Relaxed structures: Ba2CoMoO6

In Ba2CoMoO6 at 4.5 GPa, every Co atom was replaced by Mn, Ni or Zn. Each began in the structure of Ba2CoMoO6, and the atoms and the lattice relaxed at 4.5 GPa within its symmetry.

Ba2MnMoO6 (Fm-3m), at 4.5 GPa, spin-polarized, relaxed in PBE (GPAW):
{"group": "Fm-3m", "cell": {"a": 8.072}, "sites": [["Ba", "8c", 0.25, 0.25, 0.25], ["Mn", "4b", 0, 0, 0.5], ["Mo", "4a", 0, 0, 0], ["O", "24e", 0, 0, 0.2422]]}

Ba2ZnMoO6 (Fm-3m), at 4.5 GPa, relaxed in PBE (GPAW):
{"group": "Fm-3m", "cell": {"a": 8.1}, "sites": [["Ba", "8c", 0.25, 0.25, 0.25], ["Mo", "4a", 0, 0, 0], ["O", "24e", 0, 0, 0.238], ["Zn", "4b", 0, 0, 0.5]]}
